Relaxed structures: AlN

In AlN, a fraction x of the Al atoms was replaced by In. Every composition used one cell of 8 atoms with 4 of these sites, and the atoms and the lattice relaxed.

AlN (F-43m), relaxed in AM05 (VASP):
{"group": "F-43m", "cell": {"a": 4.377}, "sites": [["Al", "4a", 0, 0, 0], ["N", "4c", 0.25, 0.25, 0.25]]}

Al3InN4 (P-43m), relaxed in revTPSS (VASP):
{"group": "P-43m", "cell": {"a": 4.538}, "sites": [["Al", "3c", 0, 0.5, 0.5], ["In", "1a", 0, 0, 0], ["N", "4e", 0.2707, 0.2707, 0.2707]]}

Al3InN4 (P-43m), relaxed in optB88-vdW (SIESTA):
{"group": "P-43m", "cell": {"a": 4.571}, "sites": [["Al", "3c", 0, 0.5, 0.5], ["In", "1a", 0, 0, 0], ["N", "4e", 0.2699, 0.2699, 0.2699]]}

AlInN2 (P-4m2), relaxed in AM05 (VASP):
{"group": "P-4m2", "cell": {"a": 3.296, "c": 4.703}, "sites": [["Al", "1c", 0.5, 0.5, 0.5], ["In", "1a", 0, 0, 0], ["N", "2g", 0, 0.5, 0.71]]}

AlInN2 (P-4m2), relaxed in revTPSS (VASP):
{"group": "P-4m2", "cell": {"a": 3.304, "c": 4.74}, "sites": [["Al", "1c", 0.5, 0.5, 0.5], ["In", "1a", 0, 0, 0], ["N", "2g", 0, 0.5, 0.7067]]}

AlIn3N4 (P-43m), relaxed in revTPSS (VASP):
{"group": "P-43m", "cell": {"a": 4.857}, "sites": [["Al", "1b", 0.5, 0.5, 0.5], ["In", "3d", 0, 0, 0.5], ["N", "4e", 0.2721, 0.2721, 0.7279]]}

AlIn3N4 (P-43m), relaxed in optB88-vdW (SIESTA):
{"group": "P-43m", "cell": {"a": 4.906}, "sites": [["Al", "1b", 0.5, 0.5, 0.5], ["In", "3d", 0, 0, 0.5], ["N", "4e", 0.2714, 0.2714, 0.7286]]}

InN (F-43m), relaxed in revTPSS (VASP):
{"group": "F-43m", "cell": {"a": 5.029}, "sites": [["In", "4a", 0, 0, 0], ["N", "4c", 0.25, 0.25, 0.25]]}
